Orthorhombic Li2CaCoF7 from first principles

The starting structure is that of Na2MgAlF7 (Ima2), with Al replaced by Co, Mg replaced by Ca, and Na replaced by Li.

VASP relaxed the atoms and the lattice in PBE+U, with PBE PAW potentials (Li_sv, F, Ca_pv, Co), a 520 eV cutoff, Gaussian smearing of 0.05 eV, U = 3.32 eV on Co d and 5×5×5 k-points along the computed cell's own vectors. r2SCAN was run once at that geometry, with no U, from the same starting spins. The spins are collinear and spin–orbit coupling is left out, so no moment has an orbital part. An atom's moment is the part within a sphere round it, so the atoms' moments needn't add up to the cell's. In a test, such moments on V to Ni lay typically 0.2 to 0.4 μB from measured ordered moments. In a test, a search of spin orders like the one below ended with antiparallel spins for three in four known antiferromagnets, and with parallel ones for seven in eight ferromagnets.

Computing times, on virtual CPUs of a shared Intel Xeon server
Method | k-points | Work | Runs | Total CPU time
PBE+U (VASP) | 5×5×5 | 1 cell of 22 atoms, relaxed | 13 | 17 h
r2SCAN (VASP) | 5×5×5 | 1 cell of 22 atoms, fixed geometry | 1 | 4.4 h
A total includes any relaxation, mostly from another method's geometry, and further runs for band edges, spin states, other properties or references, whose cells and meshes can differ.

A machine-learned potential finds that the relaxed structure, once disturbed, distorts and gains about 14 meV per atom or more. The atoms moved far, or the cell changed much in shape, as it relaxed. So its bonds may not be those of the starting structure. The PBE+U formation energy is against the pure elements, each relaxed by the same method but with no U on Co. It includes the fitted corrections of Wang et al. (2021) that the Materials Project uses: −0.462 eV for each F and −1.638 eV for each Co. In a test on known compounds, such values lay typically 0.05 eV per atom from measured enthalpies, and over 0.18 in one case of ten. It doesn't show whether the crystal is stable against other compounds.

The crystal is orthorhombic (Ima2). Its 22-atom cell in extended XYZ format, in Å:
22
Lattice="-5.1672 3.3175 3.8997 5.1672 -3.3175 3.8997 5.1672 3.3175 -3.8997" pbc="T T T"
Li 2.584 1.898 4.763
Li 2.584 1.419 0.863
Li 0 0 0.109
Li 5.167 0 0.109
F 3.898 0.377 4.461
F 1.269 2.94 0.561
F 3.898 2.94 0.561
F 1.269 0.377 4.461
F 3.921 0.137 1.636
F 6.414 -0.137 1.636
F 3.921 3.181 -2.264
F 1.247 0.137 1.636
F 2.584 2.72 3.074
F -2.584 3.915 3.074
F -0.729 1.831 3.177
F 5.896 1.486 -0.723
F 4.438 -1.831 3.177
F 5.896 1.831 3.177
Ca 2.584 4.452 1.789
Ca 2.584 -1.134 5.689
Co 0 0 3.109
Co 5.167 0 3.109

Spin moments in μB, in the same order of atoms:
PBE+U: 0.00 0.00 0.00 0.00 −0.12 −0.12 0.12 0.12 −0.10 −0.10 0.10 0.10 0.00 0.00 0.08 0.08 −0.08 −0.08 0.00 0.00 3.27 −3.27
r2SCAN: 0.00 0.00 0.00 0.00 0.13 0.13 −0.13 −0.13 0.11 0.11 −0.11 −0.11 0.00 0.00 −0.09 −0.09 0.09 0.09 0.00 0.00 −3.24 3.24

Net spin moment of the 22-atom cell: PBE+U gives 0.00 μB, r2SCAN gives 0.01 μB
Formation energy: PBE+U gives −3.084 eV/atom
Volume: PBE+U gives 12.15 Å³ per atom

In PBE+U the state given has antiparallel spins that cancel, and a gap at the computed k-points. Its spins started with sizes of 4 μB on Co. The crystal was first relaxed from a start with parallel spins, and one other pattern of signs was then tried at that geometry. That lay 2 meV per atom of Co below the first state, so it was relaxed in its turn and is the one given. The first had parallel spins, with a net moment of 8.00 μB for this cell. So small a difference leaves the true order open. The same was done from low starting moments on Co, which ended 29 meV per atom higher, with no moment on Co. The relaxation kept the symmetry of the atoms and their starting spins. Any distortions of under 0.02 Å were then averaged out.